Relaxed structures: Sn3PtS5Se3

In Sn3PtS5Se3, one S atom in 10 (site 1 of 5) was replaced by N, Cl or Te. All runs used one cell of 24 atoms, in which the atoms and the lattice relaxed.

Sn3PtS5Se3 (Pm), relaxed in r2SCAN+D3(BJ)-ATM:
{"group": "Pm", "cell": {"a": 6.39, "b": 3.701, "c": 11.972, "beta": 90.49}, "sites": [["Pt", "1b", 0.1686, 0.5, 0.6272], ["S", "1a", 0.6652, 0, 0.2421], ["S", "1a", 0.9954, 0, 0.9999], ["S", "1b", 0.4771, 0.5, 0.5148], ["S", "1b", 0.4971, 0.5, 0.9986], ["S", "1b", 0.8597, 0.5, 0.7391], ["Se", "1a", 0.0203, 0, 0.5078], ["Se", "1a", 0.3167, 0, 0.7463], ["Se", "1b", 0.1684, 0.5, 0.2552], ["Sn", "1a", 0.3324, 0, 0.1203], ["Sn", "1a", 0.6683, 0, 0.6272], ["Sn", "1b", 0.8308, 0.5, 0.1216]]}

N substituting for S (site 1 of 5) in Sn3PtS5Se3 (Pm), 1 in 10, spin-polarized, relaxed in r2SCAN+D3(BJ):
24
Lattice="6.3576 -3.6786 -0.0061 -6.3576 -3.6786 0.0061 0.0122 -3.6786 -11.7289" pbc="T T T"
S -0.017 -7.357 -11.627
S -3.184 -5.541 -11.593
S 3.173 -5.495 -11.6
Se -1.974 -7.357 -8.792
Se 4.415 -7.357 -8.826
S 0.938 -9.213 -8.733
S 0.938 -5.502 -8.733
Sn 2.148 -7.357 -7.406
Pt -1.03 -5.516 -7.377
Pt 5.328 -5.52 -7.383
Sn 2.149 -3.679 -7.36
S -3.006 -5.502 -6.027
S 3.352 -5.533 -6.033
Se -0.086 -7.357 -5.948
Se -0.096 -3.679 -5.934
Se -1.092 -5.516 -2.971
Se -1.092 -1.841 -2.971
S -4.231 -3.679 -2.812
S 2.111 -3.679 -2.745
Sn -2.139 -3.679 -1.366
Sn 1.022 -5.562 -1.335
Sn 4.245 -3.679 -1.314
Sn 1.022 -1.795 -1.335
N -0.034 -7.357 -0.536

N substituting for S (site 1 of 5) in Sn3PtS5Se3 (Pm), 1 in 10, spin-polarized, relaxed in rVV10:
24
Lattice="6.5076 -3.7725 -0.0145 -6.5076 -3.7725 0.0145 0.0283 -3.7725 -11.433" pbc="T T T"
S 0.003 -7.545 -11.261
S -3.229 -5.691 -11.219
S 3.279 -5.627 -11.234
Se 4.534 -7.545 -8.686
S 0.952 -9.458 -8.577
Se -2.019 -7.545 -8.636
S 0.952 -5.632 -8.577
Sn 2.201 -7.545 -7.246
Pt -1.051 -5.656 -7.206
Pt 5.457 -5.661 -7.22
Sn 2.204 -3.772 -7.177
Se -0.086 -7.545 -5.753
S 3.449 -5.68 -5.846
S -3.058 -5.638 -5.831
Se -0.103 -3.772 -5.728
Se -1.11 -5.655 -2.966
Se -1.11 -1.89 -2.966
S -4.316 -3.772 -2.792
S 2.169 -3.772 -2.695
Sn 1.038 -5.734 -1.275
Sn -2.18 -3.772 -1.335
Sn 4.375 -3.772 -1.265
Sn 1.038 -1.811 -1.275
N -0.035 -7.545 -0.458

N substituting for S (site 1 of 5) in Sn3PtS5Se3 (Pm), 1 in 10, spin-polarized, relaxed in r2SCAN+D3(BJ)-ATM:
24
Lattice="6.3627 -3.682 -0.0062 -6.3627 -3.682 0.0062 0.0122 -3.682 -11.8412" pbc="T T T"
S -0.011 -7.364 -11.75
S -3.18 -5.545 -11.72
S 3.183 -5.501 -11.726
Se -1.979 -7.364 -8.865
Se 4.41 -7.364 -8.895
S 0.933 -9.219 -8.802
S 0.933 -5.509 -8.802
Sn 2.144 -7.364 -7.472
Pt 5.326 -5.525 -7.452
Pt -1.037 -5.521 -7.446
Sn 2.145 -3.682 -7.433
S -3.014 -5.51 -6.097
S 3.349 -5.536 -6.103
Se -0.094 -7.364 -6.017
Se -0.102 -3.682 -6.005
Se -1.087 -5.52 -2.987
Se -1.087 -1.844 -2.987
S -4.228 -3.682 -2.825
S 2.118 -3.682 -2.76
Sn -2.135 -3.682 -1.378
Sn 1.029 -5.566 -1.349
Sn 4.255 -3.682 -1.331
Sn 1.029 -1.798 -1.349
N -0.027 -7.364 -0.555

Cl substituting for S (site 1 of 5) in Sn3PtS5Se3 (Pm), 1 in 10, relaxed in r2SCAN+D3(BJ):
24
Lattice="6.4017 -3.7256 -0.0338 -6.4017 -3.7256 0.0338 0.0599 -3.7256 -11.841" pbc="T T T"
S 0.131 -7.451 -11.808
S -3.118 -5.58 -11.768
S 3.284 -5.597 -11.802
Cl -6.264 -7.451 -11.689
Se 4.408 -7.451 -8.87
S 0.932 -9.315 -8.766
Se -1.995 -7.451 -8.839
S 0.932 -5.587 -8.766
Pt 5.349 -5.588 -7.459
Sn 2.149 -7.451 -7.439
Pt -1.053 -5.588 -7.425
Sn 2.149 -3.726 -7.439
S -3.032 -5.587 -6.073
S 3.37 -5.59 -6.107
Se -0.113 -7.451 -6.01
Se -0.119 -3.726 -6.009
Se -1.058 -5.579 -3
S 2.16 -3.726 -3.009
Se -1.058 -1.872 -3
S -4.257 -3.726 -2.823
Sn 1.144 -5.513 -1.506
Sn 4.21 -3.726 -1.503
Sn 1.144 -1.938 -1.506
Sn -2.116 -3.726 -1.351

Cl substituting for S (site 1 of 5) in Sn3PtS5Se3 (Pm), 1 in 10, relaxed in rVV10:
24
Lattice="6.5566 -3.8144 -0.0453 -6.5566 -3.8144 0.0453 0.0836 -3.8144 -11.6358" pbc="T T T"
S 0.166 -7.629 -11.537
S -3.174 -5.718 -11.49
S 3.382 -5.725 -11.535
Cl 0.169 -3.814 -11.459
Se 4.527 -7.629 -8.781
S 0.958 -9.535 -8.656
Se -2.029 -7.629 -8.741
S 0.958 -5.723 -8.656
Sn 2.215 -7.629 -7.313
Pt -1.065 -5.721 -7.301
Pt 5.491 -5.722 -7.346
Sn 2.214 -3.814 -7.318
S 3.482 -5.723 -5.967
Se -0.106 -7.629 -5.854
S -3.074 -5.72 -5.922
Se -0.115 -3.814 -5.854
Se -1.085 -5.709 -3.009
S 2.216 -3.814 -3.019
Se -1.085 -1.92 -3.009
S -4.346 -3.814 -2.817
Sn 1.174 -5.644 -1.49
Sn 4.312 -3.814 -1.485
Sn 1.174 -1.985 -1.49
Sn -2.161 -3.814 -1.306

Cl substituting for S (site 1 of 5) in Sn3PtS5Se3 (Pm), 1 in 10, relaxed in r2SCAN+D3(BJ)-ATM:
24
Lattice="6.4067 -3.729 -0.0361 -6.4067 -3.729 0.0361 0.0635 -3.729 -11.9497" pbc="T T T"
S 0.135 -7.458 -11.93
S -3.114 -5.584 -11.891
S 3.293 -5.603 -11.928
Cl -6.264 -7.458 -11.806
Se -1.993 -7.458 -8.905
Se 4.414 -7.458 -8.939
S 0.933 -9.324 -8.833
S 0.933 -5.592 -8.833
Sn 2.152 -7.458 -7.507
Pt -1.052 -5.593 -7.491
Pt 5.355 -5.594 -7.527
Sn 2.153 -3.729 -7.507
S 3.375 -5.595 -6.176
Se -0.111 -7.458 -6.077
S -3.032 -5.592 -6.14
Se -0.117 -3.729 -6.076
Se -1.057 -5.584 -3.016
S 2.161 -3.729 -3.023
Se -1.057 -1.874 -3.016
S -4.263 -3.729 -2.835
Sn 1.146 -5.518 -1.519
Sn 4.214 -3.729 -1.521
Sn 1.146 -1.94 -1.519
Sn -2.118 -3.729 -1.367

Te substituting for S (site 1 of 5) in Sn3PtS5Se3 (Pm), 1 in 10, relaxed in r2SCAN+D3(BJ):
24
Lattice="6.4268 -3.7266 -0.0728 -6.4268 -3.7266 0.0728 0.1272 -3.7266 -12.0739" pbc="T T T"
Te 0.251 -3.727 -11.773
Se 4.392 -7.453 -8.982
Se -2.016 -7.453 -8.927
S 0.923 -9.299 -8.845
S 0.923 -5.607 -8.845
Pt 5.362 -5.588 -7.583
Sn 2.155 -7.453 -7.507
Pt -1.065 -5.592 -7.51
Sn 2.156 -3.727 -7.543
S 3.392 -5.58 -6.215
Se -0.125 -7.453 -6.095
S -3.035 -5.599 -6.143
Se -0.112 -3.727 -6.106
Se -1.012 -5.588 -3.139
Se -1.012 -1.865 -3.139
S -4.206 -3.727 -2.951
S 2.22 -3.727 -3.029
Sn 1.173 -5.571 -1.57
Sn 4.347 -3.727 -1.594
Sn 1.173 -1.882 -1.57
Sn -2.064 -3.727 -1.513
S -3.114 -5.596 -0.063
S 0.107 -3.727 -0.109
S -3.114 -1.857 -0.063

Te substituting for S (site 1 of 5) in Sn3PtS5Se3 (Pm), 1 in 10, relaxed in rVV10:
24
Lattice="6.5763 -3.8205 -0.068 -6.5763 -3.8205 0.068 0.1239 -3.8205 -11.8148" pbc="T T T"
Te 0.261 -3.82 -11.432
Se 4.491 -7.641 -8.864
Se -2.057 -7.641 -8.819
S 0.937 -9.526 -8.713
S 0.937 -5.756 -8.713
Pt -1.093 -5.734 -7.371
Pt 5.484 -5.728 -7.439
Sn 2.207 -3.82 -7.397
Sn 2.206 -7.641 -7.343
S -3.094 -5.745 -5.978
S 3.483 -5.717 -6.046
Se -0.145 -7.641 -5.917
Se -0.124 -3.82 -5.934
Se -1.045 -5.725 -3.129
Se -1.045 -1.916 -3.129
S 2.274 -3.82 -3.006
S -4.298 -3.82 -2.939
Sn 1.195 -5.709 -1.53
Sn -2.116 -3.82 -1.457
Sn 4.445 -3.82 -1.538
Sn 1.195 -1.932 -1.53
S -3.193 -5.737 0.019
S 0.104 -3.82 -0.029
S -3.193 -1.904 0.019

Te substituting for S (site 1 of 5) in Sn3PtS5Se3 (Pm), 1 in 10, relaxed in r2SCAN+D3(BJ)-ATM:
24
Lattice="6.4328 -3.729 -0.076 -6.4328 -3.729 0.076 0.1318 -3.729 -12.1971" pbc="T T T"
Te 0.25 -3.729 -11.909
Se 4.405 -7.458 -9.058
Se -2.011 -7.458 -8.998
S 0.928 -9.308 -8.92
S 0.928 -5.608 -8.92
Pt 5.374 -5.592 -7.658
Sn 2.164 -7.458 -7.586
Pt -1.059 -5.595 -7.582
Sn 2.164 -3.729 -7.617
S 3.402 -5.585 -6.292
Se -0.116 -7.458 -6.169
S -3.03 -5.602 -6.216
Se -0.105 -3.729 -6.178
Se -1.015 -5.594 -3.159
Se -1.015 -1.865 -3.159
S -4.216 -3.729 -2.966
S 2.217 -3.729 -3.047
Sn 1.171 -5.575 -1.587
Sn 4.347 -3.729 -1.615
Sn 1.171 -1.883 -1.587
Sn -2.07 -3.729 -1.535
S -3.118 -5.599 -0.081
S 0.102 -3.729 -0.128
S -3.118 -1.859 -0.081
